Relaxed structures: Ti4CN3

A uniaxial stress strained Ti4CN3 along [001]. Positive strain is tensile. Indices refer to the conventional cell of the ordered crystal (Cmmm). On the cubic axes of the simpler crystal in which C and N aren't told apart, [001] is of the type <110>. The atoms and the rest of the lattice relaxed, so that the only stress is the imposed one.

Ti4CN3 (Cmmm), -0.8% uniaxial strain along [001], relaxed in PBE (VASP):
{"group": "Cmmm", "cell": {"a": 6.053, "b": 8.558, "c": 2.993}, "sites": [["C", "2a", 0, 0, 0], ["N", "2b", 0, 0.5, 0], ["N", "4f", 0.25, 0.25, 0.5], ["Ti", "4h", 0.248, 0, 0.5], ["Ti", "4i", 0, 0.2471, 0]]}

Ti4CN3 (Cmmm), +0.8% uniaxial strain along [001], relaxed in PBE (VASP):
{"group": "Cmmm", "cell": {"a": 6.026, "b": 8.536, "c": 3.041}, "sites": [["C", "2a", 0, 0, 0], ["N", "2b", 0, 0.5, 0], ["N", "4f", 0.25, 0.25, 0.5], ["Ti", "4h", 0.2478, 0, 0.5], ["Ti", "4i", 0, 0.2476, 0]]}

Ti4CN3 (Cmmm), +1.6% uniaxial strain along [001], relaxed in PBE (VASP):
{"group": "Cmmm", "cell": {"a": 6.014, "b": 8.524, "c": 3.065}, "sites": [["C", "2a", 0, 0, 0], ["N", "2b", 0, 0.5, 0], ["N", "4f", 0.25, 0.25, 0.5], ["Ti", "4h", 0.2476, 0, 0.5], ["Ti", "4i", 0, 0.2478, 0]]}

Ti4CN3 (Cmmm), +1.6% uniaxial strain along [001], other dimensions held, relaxed in PBE (VASP):
{"group": "Cmmm", "cell": {"a": 6.039, "b": 8.547, "c": 3.065}, "sites": [["C", "2a", 0, 0, 0], ["N", "2b", 0, 0.5, 0], ["N", "4f", 0.25, 0.25, 0.5], ["Ti", "4h", 0.2475, 0, 0.5], ["Ti", "4i", 0, 0.2477, 0]]}
